Relaxed structures: InGaS2

One point defect at a time was put into a sheet of InGaS2: S vacancy (next to 3 In); Ga vacancy; In vacancy. The perfect cell has 36 atoms. Its lattice was held, and the atoms relaxed.

A neutral S vacancy (next to 3 In) in a sheet of InGaS2, 36-atom cell, relaxed in r2SCAN:
35
Lattice="11.1871 0 0 -5.5935 9.6883 0 0 0 17.9646" pbc="T T F"
S 1.865 1.076 6.425
S 1.865 7.535 6.513
S 5.6 1.075 6.555
S 9.316 1.075 6.555
S -0.002 4.312 6.555
S 3.731 4.312 6.555
S 7.458 4.306 6.57
S -1.86 7.531 6.555
S 5.589 7.531 6.555
Ga 0.037 2.131 7.526
Ga 3.692 2.131 7.526
Ga 1.865 5.397 7.546
Ga 0.013 8.604 7.546
Ga 3.716 8.604 7.546
Ga -3.729 8.655 7.526
Ga 7.458 2.15 7.576
Ga -1.862 5.384 7.576
Ga 5.591 5.384 7.576
In 0.249 2.009 10.169
In 3.48 2.009 10.169
In 7.458 2.159 10.208
In -1.87 5.379 10.208
In 1.865 5.395 10.17
In 5.599 5.379 10.208
In 0.011 8.606 10.17
In 3.718 8.606 10.17
In -3.729 8.899 10.169
S 5.497 1.09 11.386
S 9.419 1.09 11.386
S 0.037 4.215 11.386
S 3.692 4.215 11.386
S -1.925 7.612 11.386
S 5.654 7.612 11.386
S 7.458 4.306 11.475
S 1.865 7.535 11.457

A neutral S vacancy (next to 3 In) in a sheet of InGaS2, 36-atom cell, relaxed in PBEsol:
35
Lattice="11.0897 0 0 -5.5448 9.6039 0 0 0 17.9646" pbc="T T F"
S 1.848 1.067 6.409
S 5.551 1.066 6.544
S 9.235 1.066 6.544
S -0.002 4.274 6.544
S 3.698 4.274 6.544
S -1.844 7.465 6.544
S 1.848 7.47 6.503
S 5.541 7.465 6.544
S 7.393 4.268 6.561
Ga 0.039 2.112 7.533
Ga 3.657 2.112 7.533
Ga -3.697 8.582 7.533
Ga 7.393 2.131 7.586
Ga -1.845 5.337 7.586
Ga 5.542 5.337 7.586
Ga 1.848 5.35 7.555
Ga 0.013 8.529 7.555
Ga 3.684 8.529 7.555
In 0.252 1.989 10.159
In 3.444 1.989 10.159
In 7.393 2.139 10.202
In -1.852 5.333 10.202
In 1.848 5.35 10.164
In 5.549 5.333 10.202
In 0.012 8.53 10.164
In 3.684 8.53 10.164
In -3.697 8.828 10.159
S 5.444 1.082 11.396
S 9.342 1.082 11.396
S 0.038 4.174 11.396
S 3.659 4.174 11.396
S -1.912 7.55 11.396
S 5.608 7.55 11.396
S 7.393 4.268 11.485
S 1.848 7.47 11.471

A neutral Ga vacancy in a sheet of InGaS2, 36-atom cell, spin-polarized, relaxed in r2SCAN:
35
Lattice="11.1871 0 0 -5.5935 9.6883 0 0 0 17.9646" pbc="T T F"
S 5.594 1.055 6.541
S -1.846 7.546 6.541
S 1.846 7.546 6.541
S 3.735 4.309 6.598
S 7.452 4.309 6.598
S 5.594 7.528 6.598
S 1.776 1.128 6.979
S 9.411 1.128 6.979
S 0 4.204 6.979
Ga 3.78 2.149 7.601
Ga 7.407 2.149 7.601
Ga -1.886 5.428 7.601
Ga 1.886 5.428 7.601
Ga 5.594 5.382 7.616
Ga -3.7 8.57 7.601
Ga 0 8.612 7.583
Ga 3.7 8.57 7.601
In 0 2.153 8.896
In 3.802 2.187 10.226
In 7.385 2.187 10.226
In -1.93 5.429 10.226
In 1.93 5.429 10.226
In -3.721 8.532 10.226
In 3.721 8.532 10.226
In 0 8.612 10.231
In 5.594 5.382 10.254
S 1.608 1.224 10.829
S 9.579 1.224 10.829
S 0 4.01 10.829
S 5.594 1.05 11.548
S 3.73 4.306 11.529
S 7.458 4.306 11.529
S -1.841 7.549 11.548
S 1.841 7.549 11.548
S 5.594 7.535 11.529

A neutral Ga vacancy in a sheet of InGaS2, 36-atom cell, spin-polarized, relaxed in PBEsol:
35
Lattice="11.0897 0 0 -5.5448 9.6039 0 0 0 17.9646" pbc="T T F"
S 5.545 1.043 6.53
S -1.827 7.482 6.53
S 1.827 7.482 6.53
S 3.704 4.273 6.593
S 7.386 4.273 6.593
S 5.545 7.461 6.593
S 1.748 1.125 6.966
S 9.342 1.125 6.966
S 0 4.152 6.966
Ga 3.75 2.13 7.612
Ga 7.34 2.13 7.612
Ga 5.545 5.336 7.631
Ga -1.871 5.384 7.612
Ga 1.871 5.384 7.612
Ga -3.666 8.493 7.612
Ga 0 8.537 7.595
Ga 3.666 8.493 7.612
In 0 2.134 8.853
In 3.771 2.166 10.225
In 7.318 2.166 10.225
In 5.545 5.336 10.249
In -1.913 5.385 10.225
In 1.913 5.385 10.225
In -3.686 8.456 10.225
In 0 8.537 10.225
In 3.686 8.456 10.225
S 1.567 1.23 10.816
S 9.523 1.23 10.816
S 0 3.944 10.816
S 3.697 4.269 11.542
S 7.393 4.269 11.542
S 5.545 7.469 11.542
S 5.545 1.037 11.565
S -1.822 7.485 11.565
S 1.822 7.485 11.565

A neutral In vacancy in a sheet of InGaS2, 36-atom cell, spin-polarized, relaxed in r2SCAN:
35
Lattice="11.1871 0 0 -5.5935 9.6883 0 0 0 17.9646" pbc="T T F"
S 9.144 0.976 6.388
S 5.378 1.018 6.505
S 7.378 4.322 6.502
S 1.704 7.383 6.505
S 5.565 7.463 6.502
S 3.628 4.251 6.634
S -1.961 7.483 6.574
S 1.641 1.065 6.877
S -0.125 4.124 6.877
Ga 7.278 2.109 7.36
Ga 3.598 8.482 7.36
Ga 5.524 5.346 7.574
Ga -0.098 8.558 7.551
Ga -0.372 1.942 7.721
Ga 3.641 2.142 7.731
Ga 1.809 5.317 7.731
Ga -1.995 5.365 7.675
Ga -3.812 8.513 7.675
S 10.14 1.552 9.929
In 7.589 2.257 9.932
In 3.881 8.678 9.932
In 5.634 5.409 10.209
In 0.05 8.644 10.173
In -1.768 5.398 10.292
In -3.67 8.692 10.292
In 3.786 2.168 10.364
In 1.903 5.429 10.364
S 5.872 1.125 11.369
S 7.512 4.253 11.413
S 5.571 7.613 11.413
S 2.043 7.757 11.369
S 1.918 1.115 11.514
S 0.058 4.338 11.514
S 3.82 4.362 11.545
S -1.772 7.592 11.515

A neutral In vacancy in a sheet of InGaS2, 36-atom cell, spin-polarized, relaxed in PBEsol:
35
Lattice="11.0897 0 0 -5.5448 9.6039 0 0 0 17.9646" pbc="T T F"
S 9.075 0.974 6.398
S 5.332 1.008 6.493
S 7.315 4.288 6.492
S 1.688 7.32 6.493
S 5.52 7.398 6.492
S 3.596 4.214 6.617
S -1.943 7.419 6.552
S 1.631 1.057 6.878
S -0.12 4.09 6.878
Ga 7.216 2.093 7.371
Ga 3.569 8.408 7.371
Ga 5.472 5.297 7.579
Ga -0.097 8.484 7.552
Ga 3.619 2.126 7.742
Ga -1.982 5.327 7.684
Ga 1.799 5.278 7.742
Ga -3.774 8.43 7.684
Ga -0.361 1.929 7.758
In 7.523 2.235 9.934
In 3.846 8.604 9.934
S 10.065 1.546 9.969
In 5.585 5.362 10.198
In 0.043 8.565 10.159
In -1.757 5.359 10.286
In -3.634 8.609 10.286
In 3.757 2.153 10.359
In 1.892 5.383 10.359
S 5.821 1.11 11.382
S 7.443 4.215 11.426
S 5.521 7.544 11.426
S 2.02 7.692 11.382
S 1.84 1.142 11.453
S 0.058 4.229 11.453
S -1.754 7.528 11.535
S 3.792 4.327 11.562
